Computed properties of CsTl2TaSe4 (I-42m)

CsTl2TaSe4 was derived from RbTl2NbSe4 (I-42m) by replacing Nb by Ta, then replacing Rb by Cs.

PBEsol: plane-wave DFT (GPAW), gave the structure
HSE06: hybrid DFT (VASP), at the PBEsol geometry
PET-OMat-S: machine-learned potential, relaxed for itself
r2SCAN: meta-GGA DFT (VASP), relaxed for itself

Computing times, on virtual CPUs of a shared AMD EPYC server
Method | k-points | One run
PBEsol (GPAW) | 4×4×4 | 1.8 min on 2 CPUs
r2SCAN (VASP) | 4×4×4 | not given
DD-r2SCANH (VASP) | 3×3×3 | not given
HSE06 (VASP) | 3×3×3 | not given
PET-OMat-S | n/a | 1.5 s on 1 CPU
One run is the wall time to compute the 8-atom cell from scratch, at fixed geometry with those k-points, plus any analysis of its bands, orbitals and charges, which differs between methods. One run of DD-r2SCANH (VASP) leaves out the run for its permittivity. Semilocal runs correct the energies, forces and stresses of HSE06 (VASP) for a coarse k-mesh, and a single run's time leaves them out.

Spin-orbit coupling is left out of the properties listed below, though the crystal holds Tl. The HSE06 k-mesh is coarse, which can put its gap about 0.05 eV off.

{"space_group": "I-42m (No. 121)", "abc_angstrom": [7.825, 7.825, 8.566], "angles": [90, 90, 90], "sites": [["Se", "8i", 0.1814, 0.1814, 0.3465], ["Cs", "2a", 0, 0, 0], ["Ta", "2b", 0, 0, 0.5], ["Tl", "4c", 0, 0.5, 0]]}

Property | PBEsol | HSE06 | PET-OMat-S | r2SCAN
Band gap (eV) | 2.20 | 3.00 | n/a | 2.76
Formation energy (eV/atom) | −0.713 | n/a | −0.799 | −0.939
Volume per atom (Å³) | 32.78 | n/a | 36.50 | 34.87
Bulk modulus (GPa) | 19 | n/a | 16 | 18
Harmonic-mean electron mass (m_e) | 1.095 | n/a | n/a | n/a
Harmonic-mean hole mass (m_e) | 0.58 | 0.58 | n/a | 0.69
Shear modulus (GPa) | 6 | n/a | 5 | 6
Debye temperature from elasticity (K) | 102 | n/a | 95 | 104

In PBEsol the gap is indirect; the valence edge is mainly Se p and Tl s. GAM in the program VASP disagrees on the harmonic-mean electron mass, giving 2.246 m_e.

At 0 K, PBEsol finds no imaginary vibration at the zone centre, though GAM in the program VASP finds almost no stiffness against one strain.